Computed properties of IrNi2Pt2Al5 (Cm)

IrNi2Pt2Al5 was modelled from IrNi2Cu2Al5 (Cm; itself made from AlCu by substitution) by replacing Cu by Pt.

Structure relaxed by PBEsol in the program VASP. Relaxed separately: the machine-learned potential MACE-MPA-0.

Computing times, on virtual CPUs of a shared server
Method | k-points | One run
PBEsol (VASP) | 8×8×8 | 2.4 min on 6 CPUs
MACE-MPA-0 | n/a | under 1 s on 1 CPU
One run is the wall time to compute the 10-atom cell from scratch, at fixed geometry with those k-points, plus any analysis of its bands, orbitals and charges, which differs between methods.

The density of states is a broadened average over interpolated bands, and can be 20% or more from the value at the Fermi level itself. The properties listed below are for a state with no moment on Ni. The k-mesh alone can make changes of about 3% in the density of states, so its trend here is hardly resolved.

{"space_group": "Cm (No. 8)", "abc_angstrom": [12.066, 4.021, 6.972], "angles": [90, 122.09, 90], "sites": [["Al", "2a", 0.4958, 0, 0.4909], ["Al", "2a", 0.1497, 0, 0.8461], ["Al", "2a", 0.8455, 0, 0.1493], ["Al", "2a", 0.3747, 0, 0.7512], ["Al", "2a", 0.6388, 0, 0.2679], ["Ni", "2a", 0.2562, 0, 0.265], ["Ni", "2a", 0.0987, 0, 0.4423], ["Pt", "2a", 0.0071, 0, 0.0135], ["Pt", "2a", 0.7373, 0, 0.7286], ["Ir", "2a", 0.8961, 0, 0.5452]]}

At 0 K, MACE-MPA-0 finds no imaginary vibration in a supercell of 80 atoms.

Method | Formation energy (eV/atom) | Volume per atom (Å³) | Bulk modulus (GPa) | Density of states within 0.4 eV of E_F (states/eV per atom)
PBEsol | −0.774 | 14.33 | n/a | 0.36
MACE-MPA-0 | −0.773 | 14.83 | 152 | n/a

It has no band gap in PBEsol.